Orthorhombic AgSnInSe3 from first principles

The starting structure is a calculated one from the Open Quantum Materials Database.

Method
We optimised the atoms and lattice with plane-wave r2SCAN in our DFT code, keeping the symmetry. For comparison we relaxed it with the hybrid HSE06 (our DFT code), PBEsol (our DFT code) and the machine-learned potential PET-MAD-S 1.6+D3(BJ).

Computing times, on virtual CPUs of a shared Intel Xeon server
Method | k-points | One run
r2SCAN (our DFT code) | 7×7×3 | 2.4 min on 1 CPU
r2SCAN (VASP) | 7×7×3 | not given
PBEsol (our DFT code) | 7×7×3 | 2 min on 1 CPU
r2SCAN+rVV10 (our DFT code) | 7×7×3 | 68 s on 1 CPU
HSE06 (our DFT code) | 7×7×3 | 65 s on 12 CPUs
HISS (our DFT code) | 4×4×2 | 2.4 min on 2 CPUs
PET-MAD-S 1.6+D3(BJ) | n/a | under 1 s on 1 CPU
One run is the wall time to compute the 12-atom cell from scratch, at fixed geometry with those k-points, plus any analysis of its bands, orbitals and charges, which differs between methods. Semilocal runs correct the energies, forces and stresses of HISS (our DFT code) for a coarse k-mesh, and a single run's time leaves them out.

Structure
data_AgSnInSe3
_symmetry_space_group_name_H-M 'Cmcm'
_symmetry_Int_Tables_number 63
_cell_length_a 3.949
_cell_length_b 14.257
_cell_length_c 10.951
_cell_angle_alpha 90
_cell_angle_beta 90
_cell_angle_gamma 90
loop_
_atom_site_label
_atom_site_fract_x
_atom_site_fract_y
_atom_site_fract_z
Se1 0 0.0451 0.75
Se2 0 0.6315 0.0209
Ag1 0 0.6614 0.25
In1 0 0 0
Sn1 0 0.3214 0.25

In has 6 Se at 2.73 to 2.81 Å.

Stability
At 0 K, PBEsol finds a vibration that is very soft or unstable.

Properties
Property | r2SCAN | HSE06 | PBEsol | PET-MAD-S 1.6+D3(BJ)
Band gap (eV) | 0.91 | 1.41 | 0.32 | n/a
Formation energy (eV/atom) | −0.446 | −0.419 | −0.344 | −0.444
Volume per atom (Å³) | 25.69 | 26.25 | 24.13 | 24.64
Bulk modulus (GPa) | n/a | n/a | 38 | 39
Harmonic-mean electron mass (m_e) | 0.254 | n/a | 0.195 | n/a
Harmonic-mean hole mass (m_e) | 0.43 | n/a | 0.38 | n/a
Shear modulus (GPa) | n/a | n/a | 19 | 20
Debye temperature from elasticity (K) | n/a | n/a | 192 | 199
Highest TO phonon at Γ (cm⁻¹) | n/a | n/a | 208 | 212

In r2SCAN the gap is indirect; the conduction edge is mainly Se p and In s.